Relaxed structures: Mg4Pt3In

In Mg4Pt3In, every In atom was replaced by Al, Zn, Cd or Hg. Each began in the structure of Mg4Pt3In, and the atoms and the lattice relaxed within its symmetry.

Mg4Pt3Al (P4/mmm), unstable to distortion according to a learned potential, relaxed in PBEsol (Quantum ESPRESSO):
{"group": "P4/mmm", "cell": {"a": 4.104, "c": 7.594}, "sites": [["Al", "1d", 0.5, 0.5, 0.5], ["Mg", "4i", 0, 0.5, 0.2337], ["Pt", "1a", 0, 0, 0], ["Pt", "1b", 0, 0, 0.5], ["Pt", "1c", 0.5, 0.5, 0]]}

Mg4Pt3Zn (P4/mmm), relaxed in PBEsol (Quantum ESPRESSO):
{"group": "P4/mmm", "cell": {"a": 4.207, "c": 7.07}, "sites": [["Mg", "4i", 0, 0.5, 0.2424], ["Pt", "1a", 0, 0, 0], ["Pt", "1b", 0, 0, 0.5], ["Pt", "1c", 0.5, 0.5, 0], ["Zn", "1d", 0.5, 0.5, 0.5]]}

Mg4Pt3Cd (P4/mmm), relaxed in PBEsol (Quantum ESPRESSO):
{"group": "P4/mmm", "cell": {"a": 4.255, "c": 7.204}, "sites": [["Cd", "1d", 0.5, 0.5, 0.5], ["Mg", "4i", 0, 0.5, 0.234], ["Pt", "1a", 0, 0, 0], ["Pt", "1b", 0, 0, 0.5], ["Pt", "1c", 0.5, 0.5, 0]]}

Mg4Pt3Hg (P4/mmm), relaxed in PBEsol (Quantum ESPRESSO):
{"group": "P4/mmm", "cell": {"a": 4.271, "c": 7.162}, "sites": [["Hg", "1d", 0.5, 0.5, 0.5], ["Mg", "4i", 0, 0.5, 0.2355], ["Pt", "1a", 0, 0, 0], ["Pt", "1b", 0, 0, 0.5], ["Pt", "1c", 0.5, 0.5, 0]]}

Mg4Pt3Al (P4/mmm), held on the lattice of Mg4Pt3In, relaxed in r2SCAN (VASP):
{"group": "P4/mmm", "cell": {"a": 4.218, "c": 7.571}, "sites": [["Al", "1d", 0.5, 0.5, 0.5], ["Mg", "4i", 0, 0.5, 0.2313], ["Pt", "1a", 0, 0, 0], ["Pt", "1b", 0, 0, 0.5], ["Pt", "1c", 0.5, 0.5, 0]]}

Mg4Pt3Al (P4/mmm), held on the lattice of Mg4Pt3In, relaxed in PBEsol (Quantum ESPRESSO):
{"group": "P4/mmm", "cell": {"a": 4.19, "c": 7.596}, "sites": [["Al", "1d", 0.5, 0.5, 0.5], ["Mg", "4i", 0, 0.5, 0.2317], ["Pt", "1a", 0, 0, 0], ["Pt", "1b", 0, 0, 0.5], ["Pt", "1c", 0.5, 0.5, 0]]}
